KRbSiF2Cl4 (Cm)

KRbSiF2Cl4 was built from Rb2GeF2Cl4 (C2/m) by replacing Ge by Si, then replacing 50% of the Rb by K in an ordered pattern.

We optimised the atoms and lattice with plane-wave r2SCAN in our DFT code, keeping the symmetry. We then ran the hybrid HSE06 (our DFT code) on the result. For comparison we relaxed it with PBEsol (our DFT code) and the machine-learned potential SevenNet-0.

Computing times, on virtual CPUs of a shared AMD EPYC server
Method | k-points | One run
r2SCAN (our DFT code) | 5×5×5 | 77 s on 1 CPU
PBEsol (our DFT code) | 5×5×5 | 40 s on 1 CPU
r2SCAN+D3(BJ) (GPAW) | 5×5×5 | not given
HSE06 (our DFT code) | 3×3×3 | 53 s on 1 CPU
DD-PBE0 (our DFT code) | 3×3×3 | 62 s on 1 CPU
HSE06+BSE (VASP) | 5×5×5 | not given
SevenNet-0 | n/a | under 1 s on 1 CPU
One run is the wall time to compute the 9-atom cell from scratch, at fixed geometry with those k-points, plus any analysis of its bands, orbitals and charges, which differs between methods. One run of DD-PBE0 (our DFT code) leaves out the run for its permittivity. The time of a method with +BSE in its name includes its semilocal bands and screening, but not the run whose gap it borrows.

The crystal is monoclinic (Cm). Its primitive cell in POSCAR format:
KRbSiF2Cl4
1.0
5.6988 -3.4673 -0.4306
5.6988 3.4673 -0.4306
-3.8169 0 5.7419
F Cl Si K Rb
2 4 1 1 1
Direct
0.1812 0.1812 0.2195
0.8189 0.8189 0.7829
0.7936 0.2516 0.7934
0.2076 0.7473 0.2056
0.7473 0.2076 0.2056
0.2516 0.7936 0.7934
0.0001 0.0001 0.0003
0.2497 0.2497 0.7164
0.7499 0.7499 0.283

Si has 4 Cl at 2.25 and 2 F at 1.65 Å.

Property | r2SCAN | HSE06 | PBEsol | SevenNet-0
Band gap (eV) | 5.09 | 5.91 | 4.40 | n/a
Formation energy (eV/atom) | −2.306 | n/a | −2.133 | −2.096
Volume per atom (Å³) | 23.95 | n/a | 23.67 | 26.41
Harmonic-mean electron mass (m_e) | 0.627 | n/a | 0.614 | n/a
Long-wavelength refractive index | 1.53 | n/a | 1.57 | n/a

In r2SCAN the gap is direct; the valence edge is mainly Cl p. The hybrid DD-PBE0 in our DFT code disagrees on the band gap, giving 8.25 eV. Excitons were added by the Bethe-Salpeter equation (HSE06+BSE, in VASP), on PBEsol bands moved rigidly to the gap of HSE06. In tests, such excitons' binding energies lay up to 35% above those of published calculations. The ions are held still. In a polar crystal their screening weakens the real binding, at times severalfold if it is well under 1 eV. The equation's k-mesh and limited bands can put its refractive index 5% off, or 10% near the absorption edge. HSE06's gap is often 1 to 3 eV too narrow in a wide-gap crystal, and about 1 eV in a thin film, which puts the excitons too low by as much, and an index up to 15% too high. In HSE06+BSE, the lowest direct exciton's binding energy is 1.67 eV, the lowest bright exciton's energy is 4.96 eV and the mean refractive index at 589 nm is 1.70. The binding energy counts from the smallest direct gap, and that exciton is dark or weak.

At 0 K, r2SCAN finds a vibration that is very soft or unstable.